Relaxed structures: HgZnSTe

In HgZnSTe, every Zn atom was replaced by Cd or Pb. Each began in the structure of HgZnSTe, and the atoms and the lattice relaxed within its symmetry.

HgCdSTe (P3m1), relaxed in PBEsol (GPAW):
{"group": "P3m1", "cell": {"a": 4.355, "c": 7.166}, "sites": [["Cd", "1c", "2/3", "1/3", 0.974], ["Hg", "1a", 0, 0, 0.5268], ["S", "1a", 0, 0, 0.8823], ["Te", "1c", "2/3", "1/3", 0.367]]}

HgCdSTe (P3m1), held on the lattice of HgZnSTe, relaxed in PBEsol (GPAW):
{"group": "P3m1", "cell": {"a": 4.159, "c": 7.058}, "sites": [["Cd", "1c", "2/3", "1/3", 0.9749], ["Hg", "1a", 0, 0, 0.5337], ["S", "1a", 0, 0, 0.8818], ["Te", "1c", "2/3", "1/3", 0.3596]]}
